Relaxed structures: Sr2HfTiO6

In Sr2HfTiO6, one Ti atom in 4 was replaced by Ni, Sn or Bi. All runs used one cell of 40 atoms, in which the atoms and the lattice relaxed.

Sn substituting for Ti in Sr2HfTiO6 (I4/m), 1 in 4, relaxed in PBEsol (VASP):
{"group": "I4/m", "cell": {"a": 7.954, "c": 16.178}, "sites": [["Hf", "4c", 0, 0.5, 0], ["Hf", "4e", 0, 0, 0.2492], ["O", "4e", 0, 0, 0.1216], ["O", "4e", 0, 0, 0.374], ["O", "8g", 0, 0.5, 0.1281], ["O", "8h", 0.0461, 0.7566, 0], ["O", "8h", 0.0546, 0.7497, 0.5], ["O", "16i", 0.0393, 0.2563, 0.2485], ["Sn", "2b", 0, 0, 0.5], ["Sr", "16i", 0.2463, 0.7524, 0.1265], ["Ti", "2a", 0, 0, 0], ["Ti", "4d", 0, 0.5, 0.25]]}

Bi substituting for Ti in Sr2HfTiO6 (I4/m), 1 in 4, spin-polarized, relaxed in PBEsol (VASP):
40
Lattice="5.6969 -5.6983 0.0063 -5.6951 -5.6966 0.0077 0.0002 5.7075 -8.0509" pbc="T T T"
Hf -0.006 0.025 -8.04
Ti -2.844 2.82 -8.037
O -1.374 -4.166 -7.845
O -1.538 -1.368 -7.78
O 4.152 -1.36 -7.849
O -1.378 1.579 -7.742
O 0.522 -5.842 -6.123
O 2.502 -2.954 -6.085
O -3.174 -2.823 -6.094
Sr -0.008 -2.655 -6.109
Sr 2.768 0.149 -6.126
Sr -0.011 2.913 -6.065
O 0.233 -0.028 -5.977
Sr -2.715 0.122 -6.043
O -1.211 -3.944 -4.397
O 3.956 -1.213 -4.418
O -1.603 -1.161 -4.174
O -1.174 1.608 -4.216
Bi -0.001 -5.69 -4.019
Hf -2.849 -2.842 -4.021
Hf 2.846 -2.842 -4.021
Ti -0.003 0.008 -4.025
O -4.093 -4.522 -3.87
O 1.172 -1.595 -3.833
O 1.207 -7.439 -3.643
O 1.743 -4.477 -3.633
O -0.236 0.041 -2.073
Sr -2.985 -5.803 -1.999
O -2.525 -2.859 -1.95
Sr 0.006 -2.896 -1.982
O 3.191 -2.73 -1.959
Sr 0.005 -8.724 -1.927
Sr 2.925 -5.834 -1.918
O -0.523 -5.538 -1.914
O -4.161 -4.314 -0.264
O 1.374 -1.564 -0.308
O 1.372 -7.214 -0.193
O 1.541 -4.323 -0.196
Ti -2.857 -8.501 -0.003
Hf 0.002 -0.01 -0.01
